Trigonal Mn3SO6 from first principles

Mn3SO6 was built from Mn3TeO6 (R-3) by replacing Te by S.

How was it computed?
Structure relaxed by PBE in the program VASP. Relaxed separately: the machine-learned potential CHGNet 0.3.0.

Computing times, on virtual CPUs of a shared server
Method | k-points | One run
PBE (VASP) | 5×5×5 | 3.5 min on 8 CPUs
CHGNet 0.3.0 | n/a | under 1 s on 1 CPU
One run is the wall time to compute the 20-atom cell from scratch, at fixed geometry with those k-points, plus any analysis of its bands, orbitals and charges, which differs between methods.

The formation energy's elemental references include antiferromagnetic fcc Mn and the S8 molecule. Bulk Mn3SO6 was computed with parallel spins. At its relaxed geometry under PBE, the lower of two antiparallel starts ends about 90 meV per magnetic atom lower, so the moment, gap and stability given are not the ground state's.

Where are the atoms?
data_Mn3SO6
_symmetry_space_group_name_H-M 'R-3'
_symmetry_Int_Tables_number 148
_cell_length_a 8.543
_cell_length_b 8.543
_cell_length_c 10.297
_cell_angle_alpha 90
_cell_angle_beta 90
_cell_angle_gamma 120
loop_
_atom_site_label
_atom_site_fract_x
_atom_site_fract_y
_atom_site_fract_z
O1 0.1751 0.0316 0.0987
O2 0.1465 0.1814 0.4071
Mn1 0.4422 0.0703 0.1211
S1 0 0 0.5
S2 0 0 0

Mn has 6 O at 2.12 to 2.38 Å; S has 6 O at 1.71 to 1.72 Å.

What is known of its stability?
At 0 K, CHGNet 0.3.0 finds no imaginary vibration at the zone centre.

What does the calculation predict?
Property | PBE | CHGNet 0.3.0
Band gap (eV) | 0.07 | n/a
Formation energy (eV/atom) | −1.107 | n/a
Spin moment per atom (μB) | 1.50 | n/a
Volume per atom (Å³) | 10.85 | 11.05
Bulk modulus (GPa) | n/a | 208

The PBE gap is so narrow that the bands may be crossed or inverted.